Computed properties of LuTiTeO6 (P312)

LuTiTeO6 was modelled from LaTiSO6 (P312; itself made from LaTiTeO6 by substitution) by replacing La by Lu, then replacing S by Te.

How was it computed?
Structure relaxed by PBE in the program VASP. Relaxed separately: the machine-learned potential MACE-MPA-0.

Computing times, on virtual CPUs of a shared server
Method | k-points | One run
PBE (VASP) | 8×8×7 | 3.2 min on 1 CPU
r2SCAN (VASP) | 8×8×7 | 6.1 min on 2 CPUs
MACE-MPA-0 | n/a | under 1 s on 1 CPU
One run is the wall time to compute the 9-atom cell from scratch, at fixed geometry with those k-points, plus any analysis of its bands, orbitals and charges, which differs between methods.

A machine-learned potential finds that this structure, once disturbed, distorts and gains at least 46 meV per atom. The density of states is a broadened average over interpolated bands, and can be 20% or more from the value at the Fermi level itself. PBE (VASP): With the Lu_3 pseudopotential, Lu's bonds to O and F come out up to about 1% shorter than in all-electron runs with the same functional, and volumes up to 4% smaller. The k-mesh alone can make changes of about 3% in the density of states, so its trend here is hardly resolved.

Where are the atoms?
The crystal is trigonal (P312). Its primitive cell in JSON:
{"lattice_angstrom": [[5.2621, 0.0, 0.0], [-2.631, 4.5571, 0.0], [0.0, 0.0, 4.7379]], "species": ["O", "O", "O", "O", "O", "O", "Te", "Ti", "Lu"], "fractional": [[0.3113, 0.9857, 0.7724], [0.0143, 0.3255, 0.7724], [0.6745, 0.6887, 0.7724], [0.0143, 0.6887, 0.2276], [0.3113, 0.3255, 0.2276], [0.6745, 0.9857, 0.2276], [0.3333, 0.6667, 0.0], [0.0, 0.0, 0.0], [0.6667, 0.3333, 0.5]]}

What does the calculation predict?
Formation energy (eV/atom): PBE gives −2.381, MACE-MPA-0 gives −2.554
Volume per atom (Å³): PBE gives 12.62, MACE-MPA-0 gives 12.65
Bulk modulus (GPa): MACE-MPA-0 gives 149
Density of states at E_F (states/eV per atom): PBE gives 0.49

It has no band gap in PBE, and the states at the Fermi level are mainly O p, Ti d and Te s.

What is known of its stability?
At 0 K, MACE-MPA-0 finds it unstable, with imaginary vibration in a supercell of 72 atoms (down to 220i cm⁻¹).